Sr2ZrO2Te2 (I4/mmm)

This crystal was modelled from Sr2ZrO2S2 (I4/mmm) by replacing S by Te.

Method
VASP relaxed the cell in HSE06, with PBE PAW potentials (O, Sr_sv, Zr_sv, Te_GW), a 520 eV cutoff, Gaussian smearing of 0.02 eV, 25% exact exchange screened at 0.2 1/Å, and energies, forces and stresses corrected to twice the k-points along each axis by r2SCAN's change. That geometry also served for TASK (VASP). A copy was also relaxed with r2SCAN (VASP).

Computing times, on virtual CPUs of a shared AMD EPYC server
Method | k-points | One run
HSE06 (VASP) | 3×3×3 | not given
r2SCAN (VASP) | 6×6×6 | not given
TASK (VASP) | 6×6×6 | not given
mBJ (VASP) | 6×6×6 | not given
CAM-B3LYP (our DFT code) | 3×3×3 | 39 s on 1 CPU
One run is the wall time to compute the 7-atom cell from scratch, at fixed geometry with those k-points, plus any analysis of its bands, orbitals and charges, which differs between methods. Semilocal runs correct the energies, forces and stresses of HSE06 (VASP) for a coarse k-mesh, and a single run's time leaves them out.

Spin-orbit coupling is left out of the properties listed below, though the crystal holds Te. Optical values are for the mean permittivity over polarisations, from direct transitions, broadened by 0.1 eV or more, and lack excitons, local fields and phonons. They have a k-mesh of their own (10×10×10), which can leave them a few per cent off. For HSE06 they come from its own bands, often on a coarser mesh. The onset of absorption is not the band gap. In tests on known crystals, it was typically 23% too low in PBEsol and 8% too low in r2SCAN, but 9% too high with the hybrid HSE06. TASK is a meta-GGA for band gaps, whose exchange depends strongly on the kinetic energy density, with LDA correlation. The HSE06 k-mesh is coarse, which can put its gap about 0.1 eV off.

Structure
The crystal is tetragonal (I4/mmm). Its primitive cell in POSCAR format:
Sr2ZrO2Te2
1.0
0 -4.3086 0
-4.3086 0 0
2.1543 -2.1543 -8.7395
O Te Sr Zr
2 2 2 1
Direct
0.5 0 0
0 0.5 0
0.169 0.831 0.6621
0.831 0.169 0.3379
0.3893 0.6107 0.2213
0.6107 0.3893 0.7787
0 0 0

Stability
At 0 K, PBEsol in the program VASP finds no imaginary vibration at the zone centre.

Properties
Property | Method and value
Band gap (eV) | HSE06 gives 1.73, r2SCAN gives 1.15, TASK gives 1.69
Formation energy (eV/atom) | HSE06 gives −2.422, r2SCAN gives −2.546
Volume per atom (Å³) | HSE06 gives 23.18, r2SCAN gives 23.36
Onset of strong absorption (10 per μm), in eV | HSE06 gives 2.60, r2SCAN gives 2.06, TASK gives 2.51

In HSE06 the gap is direct; the valence edge is mainly Te p; the conduction edge is mainly Zr d. CAM-B3LYP typically makes a semiconductor's gap 2.5 eV too wide. The hybrid CAM-B3LYP in our DFT code disagrees on the band gap, giving 4.30 eV. LDA in our DFT code disagrees on the band gap, giving 0.45 eV. The machine-learned potential SevenNet-0 has no result, as it relaxes the crystal to another structure.